Relaxed structures: CoPtGeSi

The amount of Ga in CoPtGeSi was varied, by putting it in place of one Si atom (site 1 of 2) in cells of 32 and 16 atoms. In each cell the atoms and the lattice relaxed.

CoPtGeSi (Pm), relaxed in PBE:
{"group": "Pm", "cell": {"a": 5.368, "b": 3.53, "c": 6.06, "beta": 90.65}, "sites": [["Co", "1a", 0.9995, 0, 0.8066], ["Co", "1b", 0.4968, 0.5, 0.2937], ["Ge", "1b", 0.3099, 0.5, 0.9214], ["Ge", "1b", 0.8284, 0.5, 0.5887], ["Pt", "1a", 0.5042, 0, 0.6906], ["Pt", "1b", 0.9901, 0.5, 0.2], ["Si", "1a", 0.1946, 0, 0.4148], ["Si", "1a", 0.6765, 0, 0.0842]]}

CoPtGeSi (Pm), relaxed in r2SCAN:
{"group": "Pm", "cell": {"a": 5.328, "b": 3.496, "c": 6.016, "beta": 90.59}, "sites": [["Co", "1a", 0.9999, 0, 0.8036], ["Co", "1b", 0.4979, 0.5, 0.2931], ["Ge", "1b", 0.3124, 0.5, 0.9234], ["Ge", "1b", 0.828, 0.5, 0.5872], ["Pt", "1a", 0.5039, 0, 0.6911], ["Pt", "1b", 0.9915, 0.5, 0.1995], ["Si", "1a", 0.1902, 0, 0.419], ["Si", "1a", 0.6762, 0, 0.0831]]}

Ga substituting for Si (site 1 of 2) in CoPtGeSi (Pm), 12.5% Ga, relaxed in PBE:
32
Lattice="-5.3553 0 -6.0792 5.4252 0 -6.1455 5.3903 -7.0163 -0.0332" pbc="T T T"
Co 2.743 -5.213 -10.463
Co 2.706 -1.902 -10.398
Si 1.147 0 -9.704
Si 1.077 -3.49 -9.636
Ge 4.5 -5.278 -8.679
Ge 4.508 -1.757 -8.665
Ge -0.891 -1.738 -8.645
Pt 2.77 -3.519 -8.001
Pt -2.66 0 -8.029
Pt 2.77 0 -8.006
Co 0.083 0 -7.386
Co 0.05 -3.493 -7.315
Co 5.441 -3.523 -7.348
Ge 1.716 -5.275 -6.583
Ge 7.093 -5.266 -6.626
Ge 1.702 -1.751 -6.593
Si 3.692 -3.509 -5.658
Si -1.699 -3.507 -5.624
Si 3.676 0 -5.61
Ga -1.728 0 -5.541
Pt -0.027 -5.27 -4.894
Pt 5.387 -5.209 -4.899
Pt -0.003 -1.807 -4.866
Pt 5.363 -1.746 -4.927
Co 2.708 -1.803 -4.351
Co 2.671 -5.114 -4.285
Si 1.08 0 -3.631
Si 1.042 -3.526 -3.524
Ge 4.473 -5.26 -2.552
Pt 2.735 -3.498 -1.889
Co -0.008 0 -1.192
Ge 1.681 -1.741 -0.471

Ga substituting for Si (site 1 of 2) in CoPtGeSi (Pm), 12.5% Ga, relaxed in r2SCAN:
32
Lattice="-5.3163 0 -6.0345 5.3776 0 -6.0933 5.3469 -6.9521 -0.0294" pbc="T T T"
Co 2.719 -5.185 -10.383
Co 2.683 -1.867 -10.316
Si 1.101 0 -9.603
Si 1.055 -3.458 -9.549
Ge 4.458 -5.229 -8.615
Ge -0.888 -1.723 -8.586
Ge 4.464 -1.745 -8.601
Pt -2.641 0 -7.962
Pt 2.739 -3.487 -7.932
Pt 2.742 0 -7.942
Co 0.044 -3.46 -7.269
Co 5.391 -3.492 -7.299
Co 0.079 0 -7.342
Ge 7.043 -5.219 -6.558
Ge 1.716 -5.227 -6.516
Ge 1.697 -1.733 -6.529
Si -1.697 -3.475 -5.577
Si 3.649 -3.477 -5.607
Si 3.645 0 -5.58
Ga -1.71 0 -5.514
Pt -0.025 -5.217 -4.861
Pt 5.345 -5.162 -4.859
Pt 5.322 -1.735 -4.89
Pt -0.002 -1.79 -4.83
Co 2.652 -5.085 -4.252
Co 2.689 -1.767 -4.319
Si 1.024 0 -3.555
Si 1.024 -3.495 -3.485
Ge 4.433 -5.207 -2.537
Pt 2.709 -3.465 -1.868
Co -0.001 0 -1.209
Ge 1.685 -1.725 -0.452

Ga substituting for Si (site 1 of 2) in CoPtGeSi (Pm), 25% Ga, relaxed in PBE:
16
Lattice="-5.4142 3.486 0.0299 5.4142 3.486 -0.0299 0.031 -3.486 -6.162" pbc="T T T"
Si 3.725 0 -5.732
Ga -1.748 0 -5.581
Pt -0.009 -1.805 -4.912
Pt -0.009 1.805 -4.912
Co 2.681 1.548 -4.33
Co -2.734 1.938 -4.3
Si 1.004 0 -3.567
Si 1.146 3.486 -3.602
Ge 4.475 1.705 -2.595
Ge -0.939 1.781 -2.565
Pt -2.716 3.486 -1.882
Pt 2.766 3.486 -1.922
Co 0.003 0 -1.252
Co 0.06 3.486 -1.277
Ge 1.686 1.755 -0.462
Ge 1.686 5.216 -0.462

Ga substituting for Si (site 1 of 2) in CoPtGeSi (Pm), 25% Ga, relaxed in r2SCAN:
16
Lattice="-5.368 3.4512 0.027 5.368 3.4512 -0.027 0.0277 -3.4512 -6.1153" pbc="T T T"
Si 3.687 0 -5.688
Ga -1.736 0 -5.55
Pt -0.008 -1.78 -4.879
Pt -0.008 1.78 -4.879
Co 2.661 1.538 -4.301
Co -2.707 1.913 -4.274
Si 0.989 0 -3.529
Si 1.102 3.451 -3.548
Ge 4.436 1.693 -2.581
Ge -0.932 1.758 -2.554
Pt -2.692 3.451 -1.867
Pt 2.734 3.451 -1.899
Co 0.002 0 -1.253
Co 0.055 3.451 -1.284
Ge 1.687 1.734 -0.446
Ge 1.687 5.169 -0.446
